Relaxed structures: PdNi4Cu3

In PdNi4Cu3, one Pd atom in 4 was replaced by Ag, In or Pt. All runs used one cell of 32 atoms, in which the atoms and the lattice relaxed.

Ag substituting for Pd in PdNi4Cu3 (P2/c), 1 in 4, spin-polarized, relaxed in r2SCAN:
32
Lattice="-4.3567 5.1454 -0.017 -4.3567 -5.1454 -0.017 2.7591 0 8.2458" pbc="T T T"
Ni -7.627 0.589 -0.014
Ni -3.278 0.578 0.011
Cu -3.223 3.244 -0.002
Cu -2.567 -3.268 2.048
Ag -4.756 -1.939 2.04
Ni -6.948 -0.557 2.03
Ni -4.756 0.623 2.04
Cu -2.589 1.877 2.049
Pd -4.756 3.222 2.04
Ni -2.564 -0.557 2.05
Ni -0.399 0.582 2.057
Cu -4.02 -3.253 4.123
Cu -1.932 -1.902 4.099
Ni -4.066 -0.565 4.134
Ni 0.285 -0.585 4.135
Ni -6.234 0.578 4.069
Ni -1.885 0.589 4.095
Cu -4.031 1.908 4.108
Cu -1.931 3.241 4.117
Pd -1.204 -3.224 6.163
Cu -3.377 -1.881 6.163
Ni -5.555 -0.607 6.158
Ni -1.198 -0.607 6.169
Ni -3.377 0.578 6.163
Ni 0.98 0.557 6.18
Pd -1.192 1.922 6.18
Cu -3.377 3.258 6.163
Cu -2.733 -3.253 8.203
Cu -0.466 -1.905 8.226
Ni -2.688 -0.565 8.193
Ni 1.676 -0.585 8.225
Cu -2.722 1.908 8.218

Ag substituting for Pd in PdNi4Cu3 (P2/c), 1 in 4, spin-polarized, relaxed in PBEsol:
32
Lattice="-4.3411 5.1009 -0.0258 -4.3411 -5.1009 -0.0258 2.7661 0 8.2142" pbc="T T T"
Ni -7.601 0.591 -0.026
Ni -3.263 0.578 0.002
Cu -3.219 3.218 -0.012
Cu -2.554 -3.236 2.035
Ag -4.735 -1.913 2.021
Ni -6.918 -0.56 2.009
Ni -2.552 -0.56 2.033
Ni -4.735 0.627 2.021
Ni -0.394 0.596 2.047
Cu -2.575 1.865 2.033
Pd -4.735 3.198 2.021
Ni -6.207 0.578 4.04
Cu -3.998 -3.225 4.093
Cu -1.91 -1.883 4.081
Ni -4.035 -0.568 4.107
Ni 0.297 -0.587 4.118
Ni -1.869 0.591 4.069
Cu -4.01 1.892 4.08
Cu -1.911 3.215 4.097
Pd -1.187 -3.203 6.136
Cu -3.352 -1.868 6.128
Ni -5.52 -0.616 6.119
Ni -1.184 -0.616 6.138
Ni -3.352 0.58 6.128
Pd -1.176 1.898 6.146
Cu -3.352 3.224 6.128
Ni 0.989 0.559 6.154
Ni -2.668 -0.568 8.15
Cu -2.706 -3.225 8.164
Cu -0.452 -1.886 8.186
Ni 1.682 -0.587 8.19
Cu -2.694 1.892 8.177

In substituting for Pd in PdNi4Cu3 (P2/c), 1 in 4, spin-polarized, relaxed in r2SCAN:
32
Lattice="-4.3702 5.1449 -0.0197 -4.3702 -5.1449 -0.0197 2.7729 0 8.2704" pbc="T T T"
Ni -7.646 0.589 -0.024
Ni -3.288 0.568 0.011
Cu -3.234 3.244 -0.002
In -4.77 -1.916 2.043
Ni -6.977 -0.565 2.033
Ni -4.77 0.646 2.043
Pd -4.77 3.232 2.043
Cu -2.558 -3.277 2.052
Ni -2.562 -0.565 2.053
Ni -0.399 0.615 2.063
Cu -2.61 1.868 2.053
Cu -1.935 -1.901 4.108
Ni 0.284 -0.588 4.144
Ni -6.251 0.568 4.075
Ni -1.893 0.589 4.11
Cu -4.05 1.91 4.114
Cu -1.946 3.234 4.15
Cu -4.02 -3.264 4.15
Ni -4.071 -0.559 4.151
Pd -1.212 -3.228 6.17
Cu -3.383 -1.874 6.178
Ni -5.567 -0.608 6.176
Ni -1.199 -0.608 6.18
Ni 0.987 0.543 6.198
Ni -3.383 0.594 6.178
Pd -1.184 1.917 6.206
Cu -3.383 3.248 6.178
Cu -2.746 -3.264 8.206
Cu -0.45 -1.911 8.226
Ni -2.695 -0.559 8.205
Cu -2.717 1.91 8.242
Ni 1.691 -0.588 8.252

In substituting for Pd in PdNi4Cu3 (P2/c), 1 in 4, spin-polarized, relaxed in PBEsol:
32
Lattice="-4.3583 5.0993 -0.0329 -4.3583 -5.0993 -0.0329 2.7904 0 8.2386" pbc="T T T"
Ni -7.629 0.594 -0.042
Ni -3.277 0.571 -0.004
Cu -3.232 3.219 -0.018
Cu -2.544 -3.242 2.037
In -4.75 -1.886 2.018
Ni -6.953 -0.565 2.008
Ni -2.548 -0.565 2.029
Ni -4.75 0.65 2.018
Cu -2.598 1.857 2.033
Pd -4.75 3.211 2.018
Ni -0.392 0.622 2.051
Ni -6.224 0.571 4.041
Cu -3.997 -3.237 4.113
Cu -1.91 -1.881 4.087
Ni -4.042 -0.57 4.122
Ni 0.3 -0.592 4.129
Ni -1.872 0.594 4.079
Cu -4.027 1.891 4.08
Cu -1.926 3.209 4.126
Pd -1.188 -3.206 6.141
Cu -3.355 -1.863 6.138
Ni -5.53 -0.617 6.13
Ni -1.18 -0.617 6.146
Ni -3.355 0.594 6.138
Cu -3.355 3.215 6.138
Ni 1.003 0.546 6.171
Pd -1.164 1.894 6.167
Cu -2.713 -3.237 8.163
Cu -0.426 -1.89 8.183
Ni -2.668 -0.57 8.154
Ni 1.707 -0.592 8.213
Cu -2.683 1.891 8.196

Pt substituting for Pd in PdNi4Cu3 (P2/c), 1 in 4, spin-polarized, relaxed in r2SCAN:
32
Lattice="-4.3571 5.1297 -0.019 -4.3571 -5.1297 -0.019 2.7632 0 8.249" pbc="T T T"
Cu -3.221 -1.901 -0.011
Ni -7.618 0.581 -0.027
Ni -3.262 0.59 -0.009
Cu -3.235 3.228 -0.012
Cu -2.572 -3.253 2.048
Pt -4.756 -1.907 2.038
Ni -6.933 -0.569 2.029
Ni -2.578 -0.569 2.048
Ni -4.756 0.611 2.038
Cu -2.582 1.877 2.048
Pd -4.756 3.22 2.038
Ni -0.398 0.623 2.057
Cu -4.03 -3.231 4.109
Cu -1.919 -1.902 4.108
Ni -4.075 -0.593 4.115
Ni 0.281 -0.584 4.13
Ni -6.249 0.59 4.086
Ni -1.893 0.581 4.104
Cu -4.033 1.896 4.107
Cu -1.933 3.229 4.107
Pd -1.194 -3.214 6.174
Cu -3.374 -1.878 6.163
Ni -5.552 -0.604 6.154
Ni -1.195 -0.604 6.172
Ni -3.374 0.566 6.163
Ni 0.983 0.565 6.182
Pd -1.196 1.916 6.171
Cu -3.374 3.252 6.163
Cu -2.718 -3.231 8.217
Ni -2.673 -0.593 8.211
Ni 1.685 -0.584 8.234
Cu -2.715 1.896 8.219

Pt substituting for Pd in PdNi4Cu3 (P2/c), 1 in 4, spin-polarized, relaxed in PBEsol:
32
Lattice="-4.3392 5.0901 -0.0251 -4.3392 -5.0901 -0.0251 2.7636 0 8.2131" pbc="T T T"
Cu -3.214 -1.886 -0.019
Ni -7.59 0.577 -0.031
Ni -3.25 0.585 -0.006
Cu -3.226 3.203 -0.019
Cu -2.559 -3.22 2.035
Pt -4.733 -1.88 2.022
Ni -6.902 -0.57 2.01
Ni -2.564 -0.57 2.034
Ni -4.733 0.626 2.022
Ni -0.394 0.634 2.047
Cu -2.568 1.87 2.034
Pd -4.733 3.207 2.022
Cu -4.008 -3.206 4.082
Cu -1.901 -1.887 4.088
Ni -4.046 -0.588 4.093
Ni 0.294 -0.582 4.119
Ni -6.216 0.585 4.05
Ni -1.876 0.577 4.075
Cu -4.011 1.883 4.079
Cu -1.913 3.204 4.088
Pd -1.18 -3.201 6.142
Cu -3.351 -1.872 6.128
Ni -5.522 -0.619 6.116
Ni -1.181 -0.619 6.141
Ni -3.351 0.566 6.128
Pd -1.183 1.889 6.14
Cu -3.351 3.219 6.128
Ni 0.988 0.568 6.154
Cu -2.694 -3.206 8.175
Ni -2.657 -0.588 8.164
Ni 1.682 -0.582 8.188
Cu -2.692 1.883 8.178
